Tetragonal Mg3Cu2Pb from first principles

This crystal was derived from Mg3Au2In (P4/mmm) by replacing Au by Cu, then replacing In by Pb.

Method
The geometry is from r2SCAN (our DFT code, 500 eV cutoff) under symmetry constraints. Values from the hybrid HSE06 (our DFT code), PBEsol (our DFT code) and the machine-learned potential PET-OMAD-S follow a separate relaxation.

Computing times, on virtual CPUs of a shared AMD EPYC server
Method | k-points | One run
r2SCAN (our DFT code) | 11×11×3 | 33 s on 1 CPU
r2SCAN (GPAW) | 11×11×3 | not given
PBEsol (our DFT code) | 11×11×3 | 24 s on 1 CPU
r2SCAN+SOC (our DFT code) | 11×11×3 | 62 s on 1 CPU
TM (VASP) | 11×11×3 | not given
HSE06 (our DFT code) | 9×9×3 | 41 s on 4 CPUs
PET-OMAD-S | n/a | under 1 s on 1 CPU
One run is the wall time to compute the 6-atom cell from scratch, at fixed geometry with those k-points, plus any analysis of its bands, orbitals and charges, which differs between methods.

HSE06 tends to make a metal's bands too wide and its moments too large, so a GGA is often nearer to measurement. The density of states is a broadened average over interpolated bands, and can be 20% or more from the value at the Fermi level itself.

Structure
The crystal is tetragonal (P4/mmm). Its primitive cell in POSCAR format:
Mg3Cu2Pb
1.0
-3.2079 0 0
0 -3.2079 0
0 0 10.8971
Mg Pb Cu
3 1 2
Direct
0 0 0
0 0 0.2783
0 0 0.7217
0.5 0.5 0.5
0.5 0.5 0.1334
0.5 0.5 0.8666

Properties
Formation energy (eV/atom): r2SCAN gives −0.047, HSE06 gives −0.068, PBEsol gives −0.051, PET-OMAD-S gives −0.051
Volume per atom (Å³): r2SCAN gives 18.69, HSE06 gives 19.24, PBEsol gives 18.48, PET-OMAD-S gives 18.47
Bulk modulus (GPa): HSE06 gives 52, PBEsol gives 58, PET-OMAD-S gives 56
Density of states at E_F (states/eV per atom): r2SCAN gives 0.30, HSE06 gives 0.30, PBEsol gives 0.32
Highest phonon at Γ (cm⁻¹): r2SCAN gives 278, HSE06 gives 258, PBEsol gives 276, PET-OMAD-S gives 275

It has no band gap in r2SCAN. It has none in HSE06 either.

Stability
At 0 K, r2SCAN finds no imaginary vibration at the zone centre.